Relaxed structures: YInAlN3

Biaxial strain was applied to YInAlN3 in the (0001) plane. Positive strain is tensile. The atoms and the rest of the lattice relaxed, so that the only stress is the imposed one.

YInAlN3 (P3m1), -1% biaxial strain in the (0001) plane, relaxed in PBEsol (Quantum ESPRESSO):
{"group": "P3m1", "cell": {"a": 3.199, "c": 7.82}, "sites": [["Al", "1a", 0, 0, 0.9967], ["In", "1b", "1/3", "2/3", 0.6759], ["N", "1a", 0, 0, 0.5046], ["N", "1b", "1/3", "2/3", 0.1411], ["N", "1c", "2/3", "1/3", 0.8589], ["Y", "1c", "2/3", "1/3", 0.3228]]}

YInAlN3 (P3m1), -2% biaxial strain in the (0001) plane, relaxed in PBEsol (Quantum ESPRESSO):
{"group": "P3m1", "cell": {"a": 3.167, "c": 7.859}, "sites": [["Al", "1a", 0, 0, 0.9967], ["In", "1b", "1/3", "2/3", 0.6763], ["N", "1a", 0, 0, 0.5048], ["N", "1b", "1/3", "2/3", 0.1403], ["N", "1c", "2/3", "1/3", 0.859], ["Y", "1c", "2/3", "1/3", 0.3227]]}

YInAlN3 (P3m1), -3% biaxial strain in the (0001) plane, relaxed in PBEsol (Quantum ESPRESSO):
{"group": "P3m1", "cell": {"a": 3.134, "c": 7.9}, "sites": [["Al", "1a", 0, 0, 0.9968], ["In", "1b", "1/3", "2/3", 0.6767], ["N", "1a", 0, 0, 0.5049], ["N", "1b", "1/3", "2/3", 0.1396], ["N", "1c", "2/3", "1/3", 0.8592], ["Y", "1c", "2/3", "1/3", 0.3227]]}

YInAlN3 (P3m1), -3% biaxial strain in the (0001) plane, other dimensions held, relaxed in PBEsol (Quantum ESPRESSO):
{"group": "P3m1", "cell": {"a": 3.134, "c": 7.78}, "sites": [["Al", "1a", 0, 0, 0.9967], ["In", "1b", "1/3", "2/3", 0.6769], ["N", "1a", 0, 0, 0.5052], ["N", "1b", "1/3", "2/3", 0.1394], ["N", "1c", "2/3", "1/3", 0.8592], ["Y", "1c", "2/3", "1/3", 0.3227]]}
